Relaxed structures: SrPd2Ga3

In SrPd2Ga3, every Pd atom was replaced by Cu or Zn. Each began in the structure of SrPd2Ga3, and the atoms and the lattice relaxed within its symmetry.

SrPd2Ga3 (P6/mmm), relaxed in vdW-DF3-opt1 (Quantum ESPRESSO):
{"group": "P6/mmm", "cell": {"a": 5.504, "c": 4.205}, "sites": [["Ga", "3g", 0, 0.5, 0.5], ["Pd", "2c", "1/3", "2/3", 0], ["Sr", "1a", 0, 0, 0]]}

SrPd2Ga3 (P6/mmm), relaxed in LDA (VASP):
{"group": "P6/mmm", "cell": {"a": 5.442, "c": 4.139}, "sites": [["Ga", "3g", 0, 0.5, 0.5], ["Pd", "2c", "1/3", "2/3", 0], ["Sr", "1a", 0, 0, 0]]}

SrCu2Ga3 (P6/mmm), relaxed in PBEsol (our DFT code) (doubtful: two programs disagree under PBEsol):
{"group": "P6/mmm", "cell": {"a": 5.427, "c": 4.046}, "sites": [["Cu", "2c", "1/3", "2/3", 0], ["Ga", "3g", 0, 0.5, 0.5], ["Sr", "1a", 0, 0, 0]]}

SrCu2Ga3 (P6/mmm), relaxed in vdW-DF3-opt1 (Quantum ESPRESSO):
{"group": "P6/mmm", "cell": {"a": 5.433, "c": 4.05}, "sites": [["Cu", "2c", "1/3", "2/3", 0], ["Ga", "3g", 0, 0.5, 0.5], ["Sr", "1a", 0, 0, 0]]}

SrCu2Ga3 (P6/mmm), relaxed in LDA (VASP):
{"group": "P6/mmm", "cell": {"a": 5.363, "c": 3.997}, "sites": [["Cu", "2c", "1/3", "2/3", 0], ["Ga", "3g", 0, 0.5, 0.5], ["Sr", "1a", 0, 0, 0]]}

SrZn2Ga3 (P6/mmm), relaxed in PBEsol (our DFT code) (doubtful: two programs disagree under PBEsol):
{"group": "P6/mmm", "cell": {"a": 5.667, "c": 4.14}, "sites": [["Ga", "3g", 0, 0.5, 0.5], ["Sr", "1a", 0, 0, 0], ["Zn", "2c", "1/3", "2/3", 0]]}

SrZn2Ga3 (P6/mmm), relaxed in vdW-DF3-opt1 (Quantum ESPRESSO):
{"group": "P6/mmm", "cell": {"a": 5.683, "c": 4.14}, "sites": [["Ga", "3g", 0, 0.5, 0.5], ["Sr", "1a", 0, 0, 0], ["Zn", "2c", "1/3", "2/3", 0]]}

SrZn2Ga3 (P6/mmm), relaxed in LDA (VASP):
{"group": "P6/mmm", "cell": {"a": 5.596, "c": 4.084}, "sites": [["Ga", "3g", 0, 0.5, 0.5], ["Sr", "1a", 0, 0, 0], ["Zn", "2c", "1/3", "2/3", 0]]}

SrCu2Ga3 (P6/mmm), held on the lattice of SrPd2Ga3, relaxed in r2SCAN (our DFT code):
{"group": "P6/mmm", "cell": {"a": 5.529, "c": 4.219}, "sites": [["Cu", "2c", "1/3", "2/3", 0], ["Ga", "3g", 0, 0.5, 0.5], ["Sr", "1a", 0, 0, 0]]}

SrCu2Ga3 (P6/mmm), held on the lattice of SrPd2Ga3, relaxed in PBEsol (our DFT code):
{"group": "P6/mmm", "cell": {"a": 5.499, "c": 4.178}, "sites": [["Cu", "2c", "1/3", "2/3", 0], ["Ga", "3g", 0, 0.5, 0.5], ["Sr", "1a", 0, 0, 0]]}

SrCu2Ga3 (P6/mmm), held on the lattice of SrPd2Ga3, relaxed in vdW-DF3-opt1 (Quantum ESPRESSO):
{"group": "P6/mmm", "cell": {"a": 5.504, "c": 4.205}, "sites": [["Cu", "2c", "1/3", "2/3", 0], ["Ga", "3g", 0, 0.5, 0.5], ["Sr", "1a", 0, 0, 0]]}

SrCu2Ga3 (P6/mmm), held on the lattice of SrPd2Ga3, relaxed in LDA (VASP):
{"group": "P6/mmm", "cell": {"a": 5.442, "c": 4.138}, "sites": [["Cu", "2c", "1/3", "2/3", 0], ["Ga", "3g", 0, 0.5, 0.5], ["Sr", "1a", 0, 0, 0]]}
